Relaxed structures: GaB5N3P3

Hydrostatic pressure was applied to GaB5N3P3. The atoms and the lattice relaxed at each pressure.

GaB5N3P3 (P3m1), at 1.5 GPa, relaxed in r2SCAN+D3(BJ) (VASP):
{"group": "P3m1", "cell": {"a": 2.769, "c": 17.377}, "sites": [["B", "1a", 0, 0, 0.3425], ["B", "1a", 0, 0, 0.6644], ["B", "1c", "2/3", "1/3", 0.2229], ["B", "1c", "2/3", "1/3", 0.502], ["B", "1c", "2/3", "1/3", 0.7842], ["Ga", "1a", 0, 0, 0.929], ["N", "1a", 0, 0, 0.2535], ["N", "1a", 0, 0, 0.8099], ["N", "1c", "2/3", "1/3", 0.6905], ["P", "1a", 0, 0, 0.5491], ["P", "1c", "2/3", "1/3", 0.109], ["P", "1c", "2/3", "1/3", 0.3929]]}

GaB5N3P3 (P3m1), at 1.5 GPa, relaxed in rev-vdW-DF2 (VASP):
{"group": "P3m1", "cell": {"a": 2.783, "c": 17.419}, "sites": [["B", "1a", 0, 0, 0.3416], ["B", "1a", 0, 0, 0.6651], ["B", "1c", "2/3", "1/3", 0.2221], ["B", "1c", "2/3", "1/3", 0.5019], ["B", "1c", "2/3", "1/3", 0.785], ["Ga", "1a", 0, 0, 0.9306], ["N", "1a", 0, 0, 0.2526], ["N", "1a", 0, 0, 0.8104], ["N", "1c", "2/3", "1/3", 0.6911], ["P", "1a", 0, 0, 0.5496], ["P", "1c", "2/3", "1/3", 0.1076], ["P", "1c", "2/3", "1/3", 0.3925]]}

GaB5N3P3 (P3m1), at 1.5 GPa, relaxed in LDA (CP2K):
{"group": "P3m1", "cell": {"a": 2.747, "c": 17.198}, "sites": [["B", "1a", 0, 0, 0.3409], ["B", "1a", 0, 0, 0.6659], ["B", "1c", "2/3", "1/3", 0.2212], ["B", "1c", "2/3", "1/3", 0.5018], ["B", "1c", "2/3", "1/3", 0.7861], ["Ga", "1a", 0, 0, 0.9317], ["N", "1a", 0, 0, 0.2515], ["N", "1a", 0, 0, 0.8113], ["N", "1c", "2/3", "1/3", 0.6917], ["P", "1a", 0, 0, 0.5498], ["P", "1c", "2/3", "1/3", 0.106], ["P", "1c", "2/3", "1/3", 0.3921]]}

GaB5N3P3 (P3m1), at 3 GPa, relaxed in r2SCAN+D3(BJ) (VASP):
{"group": "P3m1", "cell": {"a": 2.761, "c": 17.275}, "sites": [["B", "1a", 0, 0, 0.3415], ["B", "1a", 0, 0, 0.6652], ["B", "1c", "2/3", "1/3", 0.2215], ["B", "1c", "2/3", "1/3", 0.5018], ["B", "1c", "2/3", "1/3", 0.7856], ["Ga", "1a", 0, 0, 0.9309], ["N", "1a", 0, 0, 0.2522], ["N", "1a", 0, 0, 0.8113], ["N", "1c", "2/3", "1/3", 0.6913], ["P", "1a", 0, 0, 0.5494], ["P", "1c", "2/3", "1/3", 0.107], ["P", "1c", "2/3", "1/3", 0.3924]]}

GaB5N3P3 (P3m1), at 3 GPa, relaxed in rev-vdW-DF2 (VASP):
{"group": "P3m1", "cell": {"a": 2.774, "c": 17.309}, "sites": [["B", "1a", 0, 0, 0.3405], ["B", "1a", 0, 0, 0.666], ["B", "1c", "2/3", "1/3", 0.2205], ["B", "1c", "2/3", "1/3", 0.5017], ["B", "1c", "2/3", "1/3", 0.7865], ["Ga", "1a", 0, 0, 0.9327], ["N", "1a", 0, 0, 0.2511], ["N", "1a", 0, 0, 0.8118], ["N", "1c", "2/3", "1/3", 0.6919], ["P", "1a", 0, 0, 0.5499], ["P", "1c", "2/3", "1/3", 0.1055], ["P", "1c", "2/3", "1/3", 0.3919]]}

GaB5N3P3 (P3m1), at 3 GPa, relaxed in LDA (CP2K):
{"group": "P3m1", "cell": {"a": 2.74, "c": 17.109}, "sites": [["B", "1a", 0, 0, 0.34], ["B", "1a", 0, 0, 0.6665], ["B", "1c", "2/3", "1/3", 0.22], ["B", "1c", "2/3", "1/3", 0.5016], ["B", "1c", "2/3", "1/3", 0.7872], ["Ga", "1a", 0, 0, 0.9333], ["N", "1a", 0, 0, 0.2504], ["N", "1a", 0, 0, 0.8125], ["N", "1c", "2/3", "1/3", 0.6923], ["P", "1a", 0, 0, 0.5501], ["P", "1c", "2/3", "1/3", 0.1044], ["P", "1c", "2/3", "1/3", 0.3917]]}

GaB5N3P3 (P3m1), at 4.5 GPa, relaxed in r2SCAN+D3(BJ) (VASP):
{"group": "P3m1", "cell": {"a": 2.754, "c": 17.198}, "sites": [["B", "1a", 0, 0, 0.3408], ["B", "1a", 0, 0, 0.6657], ["B", "1c", "2/3", "1/3", 0.2205], ["B", "1c", "2/3", "1/3", 0.5017], ["B", "1c", "2/3", "1/3", 0.7866], ["Ga", "1a", 0, 0, 0.9322], ["N", "1a", 0, 0, 0.2513], ["N", "1a", 0, 0, 0.8121], ["N", "1c", "2/3", "1/3", 0.6918], ["P", "1a", 0, 0, 0.5496], ["P", "1c", "2/3", "1/3", 0.1057], ["P", "1c", "2/3", "1/3", 0.392]]}

GaB5N3P3 (P3m1), at 4.5 GPa, relaxed in rev-vdW-DF2 (VASP):
{"group": "P3m1", "cell": {"a": 2.766, "c": 17.233}, "sites": [["B", "1a", 0, 0, 0.3398], ["B", "1a", 0, 0, 0.6665], ["B", "1c", "2/3", "1/3", 0.2195], ["B", "1c", "2/3", "1/3", 0.5015], ["B", "1c", "2/3", "1/3", 0.7874], ["Ga", "1a", 0, 0, 0.934], ["N", "1a", 0, 0, 0.2502], ["N", "1a", 0, 0, 0.8127], ["N", "1c", "2/3", "1/3", 0.6924], ["P", "1a", 0, 0, 0.5501], ["P", "1c", "2/3", "1/3", 0.1043], ["P", "1c", "2/3", "1/3", 0.3916]]}

GaB5N3P3 (P3m1), at 4.5 GPa, relaxed in LDA (CP2K):
{"group": "P3m1", "cell": {"a": 2.732, "c": 17.031}, "sites": [["B", "1a", 0, 0, 0.3392], ["B", "1a", 0, 0, 0.6671], ["B", "1c", "2/3", "1/3", 0.2189], ["B", "1c", "2/3", "1/3", 0.5014], ["B", "1c", "2/3", "1/3", 0.7882], ["Ga", "1a", 0, 0, 0.9347], ["N", "1a", 0, 0, 0.2493], ["N", "1a", 0, 0, 0.8135], ["N", "1c", "2/3", "1/3", 0.6929], ["P", "1a", 0, 0, 0.5503], ["P", "1c", "2/3", "1/3", 0.103], ["P", "1c", "2/3", "1/3", 0.3913]]}
